Relaxed structures: Ga5AlN6

Films of Ga5AlN6 with (10-10) faces were cut to different thicknesses. Each has the bulk's composition, and bare surfaces. Indices refer to the conventional cell of the ordered crystal (P31m). On the hexagonal axes of the simpler crystal in which Al and Ga aren't told apart, (10-10) is of the type {11-20}. The in-plane lattice was held at the bulk's, and all atoms relaxed.

Ga5AlN6 (P31m), relaxed in PBE (VASP):
{"group": "P31m", "cell": {"a": 5.547, "c": 5.211}, "sites": [["Al", "1a", 0, 0, 0.4986], ["Ga", "2b", "1/3", "2/3", 0.4986], ["Ga", "3c", 0, 0.331, 0.9993], ["N", "1a", 0, 0, 0.8647], ["N", "2b", "1/3", "2/3", 0.8776], ["N", "3c", 0, 0.3244, 0.3788]]}

The (10-10) surface of Ga5AlN6 (P31m), 4.8 Å film, relaxed in PBE (VASP):
12
Lattice="5.5468 0 0 0 5.2111 0 0 0 16.2024" pbc="T T F"
N 1.895 1.923 6.535
N 5.515 4.528 6.457
Ga 1.667 0.088 6.67
Ga 0.192 2.696 6.673
N 4.584 1.928 8.101
Al 2.794 2.546 8.101
N 2.77 4.464 8.101
Ga 4.594 5.16 8.101
Ga 1.667 0.088 9.532
Ga 0.192 2.696 9.53
N 1.895 1.923 9.667
N 5.515 4.528 9.746

The (10-10) surface of Ga5AlN6 (P31m), 9.6 Å film, relaxed in PBE (VASP):
24
Lattice="5.5468 0 0 0 5.2111 0 0 0 21.006" pbc="T T F"
N 5.526 4.537 6.46
N 1.868 1.929 6.562
Ga 1.666 0.099 6.713
Ga 0.18 2.713 6.719
Ga 4.597 5.189 8.034
N 4.573 1.949 8.091
Al 2.789 2.576 8.055
N 2.777 4.483 8.08
N 1.892 1.964 9.659
Ga 0.012 2.585 9.719
N 5.543 4.563 9.691
Ga 1.857 5.194 9.71
N 4.665 1.964 11.347
Ga 2.785 2.585 11.287
N 2.769 4.563 11.316
Ga 4.631 5.194 11.296
N 1.8 1.949 12.915
N 0.004 4.483 12.926
Al 0.015 2.576 12.951
Ga 1.824 5.189 12.972
Ga 4.439 0.099 14.293
Ga 2.953 2.713 14.287
N 4.642 1.929 14.444
N 2.753 4.537 14.546

The (10-10) surface of Ga5AlN6 (P31m), 14.4 Å film, relaxed in PBE (VASP):
36
Lattice="5.5468 0 0 0 5.2111 0 0 0 25.8097" pbc="T T F"
N 5.523 4.541 6.459
N 1.865 1.933 6.563
Ga 1.663 0.103 6.71
Ga 0.177 2.717 6.72
Ga 4.596 5.192 8.036
N 4.57 1.954 8.094
Al 2.784 2.579 8.057
N 2.775 4.487 8.077
N 1.889 1.97 9.661
Ga 0.01 2.59 9.718
N 5.54 4.568 9.69
Ga 1.854 5.201 9.701
N 4.653 1.964 11.349
Ga 2.779 2.588 11.302
N 2.778 4.564 11.303
Ga 4.635 5.197 11.307
N 1.807 1.966 12.905
Al 0.008 2.591 12.905
N 0.003 4.498 12.905
Ga 1.84 5.2 12.905
N 4.653 1.964 14.461
Ga 2.779 2.588 14.508
N 2.778 4.564 14.507
Ga 4.635 5.197 14.503
N 1.889 1.97 16.148
Ga 0.01 2.59 16.092
N 5.54 4.568 16.12
Ga 1.854 5.201 16.109
N 4.57 1.954 17.716
N 2.775 4.487 17.732
Al 2.784 2.579 17.752
Ga 4.596 5.192 17.774
Ga 1.663 0.103 19.099
Ga 0.177 2.717 19.089
N 1.865 1.933 19.246
N 5.523 4.541 19.35
